Relaxed structures: Na2CoF2Cl2

In Na2CoF2Cl2, one Cl atom in 8 was replaced by S or Se. All runs used one cell of 28 atoms, in which the atoms and the lattice relaxed.

Na2CoF2Cl2 (C2/m), spin-polarized, relaxed in PBEsol (VASP):
{"group": "C2/m", "cell": {"a": 11.772, "b": 3.59, "c": 6.364, "beta": 119.69}, "sites": [["Cl", "4i", 0.0707, 0.5, 0.8309], ["Co", "2a", 0, 0, 0], ["F", "4i", 0.1713, 0, 0.2912], ["Na", "4i", 0.2064, 0, 0.6742]]}

S substituting for Cl in Na2CoF2Cl2 (C2/m), 1 in 8, spin-polarized, relaxed in PBEsol (VASP):
28
Lattice="0 7.153 0 3.2143 -3.5765 -5.5691 -8.628 0 -5.2577" pbc="T T T"
F -4.26 0.012 -9.284
F -4.26 3.565 -9.284
Na -2.955 -1.788 -9.097
Na -2.96 1.788 -9.115
Na -5.221 -0.021 -7.208
Na -5.221 3.598 -7.208
F -3.827 -1.788 -6.987
F -3.847 1.788 -6.984
Cl -1.353 0.005 -6.412
Cl -1.353 3.571 -6.412
Cl -7.265 1.788 -6.258
Cl -7.241 5.365 -6.235
Co 3.097 -3.454 -5.474
Co 3.097 -0.123 -5.474
Co -2.701 -1.788 -5.427
Co -2.699 1.788 -5.429
S 1.876 -1.788 -4.568
Cl 1.864 1.788 -4.57
Cl -4.042 0.012 -4.439
Cl -4.042 3.565 -4.439
F -1.55 1.788 -3.868
F -1.595 5.365 -3.855
Na -0.197 -0.025 -3.62
Na -0.197 3.602 -3.62
Na -2.427 1.788 -1.765
Na -2.45 5.365 -1.745
F -1.111 -0.026 -1.557
F -1.111 3.602 -1.557

Se substituting for Cl in Na2CoF2Cl2 (C2/m), 1 in 8, spin-polarized, relaxed in PBEsol (VASP):
28
Lattice="0 7.1469 0 3.2199 -3.5734 -5.6 -8.686 0 -5.3101" pbc="T T T"
F -4.26 0.039 -9.357
F -4.26 3.534 -9.357
Na -2.999 -1.787 -9.168
Na -2.942 1.787 -9.133
Na -5.24 -0.012 -7.299
Na -5.24 3.585 -7.299
F -3.864 -1.787 -7.053
F -3.876 1.787 -7.037
Cl -1.39 0.001 -6.439
Cl -1.39 3.572 -6.439
Cl -7.288 1.787 -6.313
Cl -7.324 5.36 -6.25
Co 3.183 -3.512 -5.546
Co 3.183 -0.062 -5.546
Co -2.756 1.787 -5.464
Co -2.761 5.36 -5.465
Cl 1.873 1.787 -4.6
Se 1.914 -1.787 -4.532
Cl -4.085 0.005 -4.506
Cl -4.085 3.569 -4.506
F -1.621 1.787 -3.887
F -1.661 5.36 -3.877
Na -0.296 -0.007 -3.661
Na -0.296 3.581 -3.661
Na -2.446 1.787 -1.761
Na -2.462 5.36 -1.735
F -1.115 -0.025 -1.571
F -1.115 3.599 -1.571
